BaMn2Nb2O9 (Cmc21)

The starting structure is that of SrBi2Nb2O9 (Cmc21), with Bi replaced by Mn, and Sr replaced by Ba.

VASP relaxed the atoms and the lattice in PBE+U, with PBE PAW potentials (O, Mn_pv, Nb_pv, Ba_sv_GW), a 520 eV cutoff, Gaussian smearing of 0.05 eV, U = 3.9 eV on Mn d and 4×4×4 k-points along the computed cell's own vectors. r2SCAN was run once at that geometry, with no U, from the same starting spins. The spins are collinear and spin–orbit coupling is left out, so no moment has an orbital part. An atom's moment is the part within a sphere round it, so the atoms' moments needn't add up to the cell's. In a test, such moments on V to Ni lay typically 0.2 to 0.4 μB from measured ordered moments. In a test, a search of spin orders like the one below ended with antiparallel spins for three in four known antiferromagnets, and with parallel ones for seven in eight ferromagnets.

Computing times, on virtual CPUs of a shared Intel Xeon server
Method | k-points | Work | Runs | Total CPU time
PBE+U (VASP) | 4×4×4 | 1 cell of 28 atoms, relaxed | 7 | 6 h
r2SCAN (VASP) | 4×4×4 | 1 cell of 28 atoms, fixed geometry | 1 | 2.1 h
A total includes any relaxation, mostly from another method's geometry, and further runs for band edges, spin states, other properties or references, whose cells and meshes can differ.

A machine-learned potential finds that the relaxed structure, once disturbed, distorts and gains about 17 meV per atom or more. The atoms moved far, or the cell changed much in shape, as it relaxed. So its bonds may not be those of the starting structure. The PBE+U formation energy is against the pure elements, each relaxed by the same method but with no U on Mn. It includes the fitted corrections of Wang et al. (2021) that the Materials Project uses: −0.687 eV for each O and −1.668 eV for each Mn. In a test on known compounds, such values lay typically 0.05 eV per atom from measured enthalpies, and over 0.18 in one case of ten. It doesn't show whether the crystal is stable against other compounds.

The crystal is orthorhombic (Cmc21). Its 28-atom cell in extended XYZ format, in Å:
28
Lattice="0 5.6951 0 0 0 5.5968 12.1672 -2.8476 0" pbc="T T T"
O 10.411 -0.03 3.817
O 1.757 2.877 1.019
O 10.411 0.03 1.019
O 1.757 2.818 3.817
O 9.922 2.817 3.773
O 2.245 0.03 0.975
O 9.922 2.878 0.975
O 2.245 -0.03 3.773
O 5.907 1.872 4.495
O 6.26 0.976 1.696
O 0 1.234 2.409
O 0 4.461 5.208
O 8.182 -0.669 2.38
O 3.985 3.516 5.178
O 8.182 0.669 5.178
O 3.985 2.179 2.38
O 6.26 -0.976 4.495
O 5.907 3.823 1.696
Mn 6.982 -0.648 0.721
Mn 5.185 3.495 3.519
Mn 6.982 0.648 3.519
Mn 5.185 2.2 0.721
Nb 9.98 1.386 5.308
Nb 9.98 -1.386 2.51
Nb 2.187 4.234 5.308
Nb 2.187 1.462 2.51
Ba 0 1.388 5.262
Ba 0 4.307 2.463

Spin moments in μB, in the same order of atoms:
PBE+U: 0.00 0.00 0.00 0.00 0.00 0.00 0.00 0.00 −0.08 −0.08 0.00 0.00 −0.05 −0.05 −0.05 −0.05 −0.08 −0.08 3.97 3.97 3.97 3.97 0.02 0.02 0.02 0.02 0.00 0.00
r2SCAN: 0.00 0.00 0.00 0.00 0.00 0.00 0.00 0.00 0.00 0.00 0.00 0.00 −0.02 −0.02 −0.02 −0.02 0.00 0.00 3.81 3.81 3.81 3.81 0.03 0.03 0.03 0.03 0.00 0.00

Net spin moment of the 28-atom cell: PBE+U gives 16.00 μB, r2SCAN gives 16.01 μB
Formation energy: PBE+U gives −2.661 eV/atom
Volume: PBE+U gives 13.85 Å³ per atom

In PBE+U the state given has parallel spins, and a gap at the computed k-points. Its spins started with sizes of 5 μB on Mn and 0.6 μB on Nb. The crystal was first relaxed from a start with parallel spins, and two other patterns of signs were then tried at that geometry. The first state is the one given. The nearest other had antiparallel spins that cancel, and lay 50 meV per atom of Mn above it. An order that wasn't tried may lie lower. The relaxation kept the symmetry of the atoms and their starting spins. Any distortions of under 0.02 Å were then averaged out.